Relaxed structures: ScAl3

The amount of Ti in ScAl3 was varied, by putting it in place of one Sc atom in cells of 64, 32 and 16 atoms. In each cell the atoms and the lattice relaxed.

ScAl3 (Pm-3m), relaxed in r2SCAN+D3(BJ) (our DFT code):
{"group": "Pm-3m", "cell": {"a": 4.062}, "sites": [["Al", "3c", 0, 0.5, 0.5], ["Sc", "1a", 0, 0, 0]]}

Ti substituting for Sc in ScAl3 (Pm-3m), 6.25% Ti, relaxed in r2SCAN (our DFT code):
{"group": "Fm-3m", "cell": {"a": 16.312}, "sites": [["Al", "48h", 0, 0.1234, 0.1234], ["Al", "48i", 0, 0.1251, 0.3749], ["Al", "96k", 0.125, 0.125, 0.2494], ["Sc", "4b", 0, 0, 0.5], ["Sc", "8c", 0.25, 0.25, 0.25], ["Sc", "24d", 0, 0.25, 0.25], ["Sc", "24e", 0, 0, 0.2501], ["Ti", "4a", 0, 0, 0]]}

Ti substituting for Sc in ScAl3 (Pm-3m), 6.25% Ti, relaxed in PBEsol (our DFT code):
{"group": "Fm-3m", "cell": {"a": 16.257}, "sites": [["Al", "48h", 0, 0.1235, 0.1235], ["Al", "48i", 0, 0.1251, 0.3749], ["Al", "96k", 0.1249, 0.2494, 0.1249], ["Sc", "4b", 0, 0, 0.5], ["Sc", "8c", 0.25, 0.25, 0.25], ["Sc", "24d", 0, 0.25, 0.25], ["Sc", "24e", 0, 0, 0.2501], ["Ti", "4a", 0, 0, 0]]}

Ti substituting for Sc in ScAl3 (Pm-3m), 6.25% Ti, relaxed in r2SCAN+D3(BJ) (our DFT code):
{"group": "Fm-3m", "cell": {"a": 16.212}, "sites": [["Al", "48h", 0, 0.1235, 0.1235], ["Al", "48i", 0, 0.1251, 0.3749], ["Al", "96k", 0.125, 0.125, 0.2494], ["Sc", "4b", 0, 0, 0.5], ["Sc", "8c", 0.25, 0.25, 0.25], ["Sc", "24d", 0, 0.25, 0.25], ["Sc", "24e", 0, 0, 0.2501], ["Ti", "4a", 0, 0, 0]]}

Ti substituting for Sc in ScAl3 (Pm-3m), 12.5% Ti, relaxed in r2SCAN (our DFT code):
{"group": "Pm-3m", "cell": {"a": 8.137}, "sites": [["Al", "12i", 0, 0.2472, 0.2472], ["Al", "12j", 0.2497, 0.2497, 0.5], ["Sc", "1b", 0.5, 0.5, 0.5], ["Sc", "3c", 0, 0.5, 0.5], ["Sc", "3d", 0, 0, 0.5], ["Ti", "1a", 0, 0, 0]]}

Ti substituting for Sc in ScAl3 (Pm-3m), 12.5% Ti, relaxed in PBEsol (our DFT code):
{"group": "Pm-3m", "cell": {"a": 8.111}, "sites": [["Al", "12i", 0, 0.2474, 0.2474], ["Al", "12j", 0.2497, 0.2497, 0.5], ["Sc", "1b", 0.5, 0.5, 0.5], ["Sc", "3c", 0, 0.5, 0.5], ["Sc", "3d", 0, 0, 0.5], ["Ti", "1a", 0, 0, 0]]}

Ti substituting for Sc in ScAl3 (Pm-3m), 12.5% Ti, relaxed in r2SCAN+D3(BJ) (our DFT code):
{"group": "Pm-3m", "cell": {"a": 8.088}, "sites": [["Al", "12i", 0, 0.2473, 0.2473], ["Al", "12j", 0.2497, 0.2497, 0.5], ["Sc", "1b", 0.5, 0.5, 0.5], ["Sc", "3c", 0, 0.5, 0.5], ["Sc", "3d", 0, 0, 0.5], ["Ti", "1a", 0, 0, 0]]}

Ti substituting for Sc in ScAl3 (Pm-3m), 25% Ti, relaxed in r2SCAN (our DFT code):
{"group": "Im-3m", "cell": {"a": 8.102}, "sites": [["Al", "24h", 0, 0.2477, 0.2477], ["Sc", "6b", 0, 0, 0.5], ["Ti", "2a", 0, 0, 0]]}

Ti substituting for Sc in ScAl3 (Pm-3m), 25% Ti, relaxed in PBEsol (our DFT code):
{"group": "Im-3m", "cell": {"a": 8.076}, "sites": [["Al", "24h", 0, 0.2478, 0.2478], ["Sc", "6b", 0, 0, 0.5], ["Ti", "2a", 0, 0, 0]]}

Ti substituting for Sc in ScAl3 (Pm-3m), 25% Ti, relaxed in LDA (GPAW):
{"group": "Im-3m", "cell": {"a": 8.003}, "sites": [["Al", "24h", 0, 0.2479, 0.2479], ["Sc", "6b", 0, 0, 0.5], ["Ti", "2a", 0, 0, 0]]}

Ti substituting for Sc in ScAl3 (Pm-3m), 25% Ti, relaxed in r2SCAN+D3(BJ) (our DFT code):
{"group": "Im-3m", "cell": {"a": 8.053}, "sites": [["Al", "24h", 0, 0.2477, 0.2477], ["Sc", "6b", 0, 0, 0.5], ["Ti", "2a", 0, 0, 0]]}
